Relaxed structures: Ir5Co9

The amount of Mn in Ir5Co9 was varied, by putting it in place of one Co atom (site 2 of 9) in cells of 42 and 14 atoms. In each cell the atoms and the lattice relaxed.

Mn substituting for Co (site 2 of 9) in Ir5Co9 (P3m1), 3.7% Mn, spin-polarized, relaxed in PBEsol (doubtful):
{"group": "P31m", "cell": {"a": 4.53, "c": 28.372}, "sites": [["Co", "1a", 0, 0, 0.0365], ["Co", "1a", 0, 0, 0.3276], ["Co", "1a", 0, 0, 0.4627], ["Co", "1a", 0, 0, 0.8893], ["Co", "2b", "1/3", "2/3", 0.0364], ["Co", "2b", "1/3", "2/3", 0.1818], ["Co", "2b", "1/3", "2/3", 0.3279], ["Co", "2b", "1/3", "2/3", 0.4626], ["Co", "2b", "1/3", "2/3", 0.8894], ["Co", "3c", 0, 0.333, 0.3948], ["Co", "3c", 0, 0.3334, 0.676], ["Co", "3c", 0, 0.3334, 0.5297], ["Co", "3c", 0, 0.3335, 0.8225], ["Ir", "1a", 0, 0, 0.6032], ["Ir", "1a", 0, 0, 0.7489], ["Ir", "2b", "1/3", "2/3", 0.6032], ["Ir", "2b", "1/3", "2/3", 0.7488], ["Ir", "3c", 0, 0.333, 0.9632], ["Ir", "3c", 0, 0.334, 0.1093], ["Ir", "3c", 0, 0.3342, 0.2543], ["Mn", "1a", 0, 0, 0.1819]]}

Mn substituting for Co (site 2 of 9) in Ir5Co9 (P3m1), 11.1% Mn, spin-polarized, relaxed in PBEsol:
14
Lattice="2.6156 0 0 -1.3078 2.2652 0 0 0 28.3154" pbc="T T T"
Co 1.308 0.755 1.035
Ir 0 0 3.137
Mn 1.308 0.755 5.15
Ir 0 0 7.163
Co 1.308 0.755 9.279
Co 0 0 11.172
Co 1.308 0.755 13.094
Co 0 0 14.997
Ir 1.308 0.755 17.08
Co 0 0 19.14
Ir 1.308 0.755 21.202
Co 0 0 23.289
Co 1.308 0.755 25.191
Ir 0 0 27.28
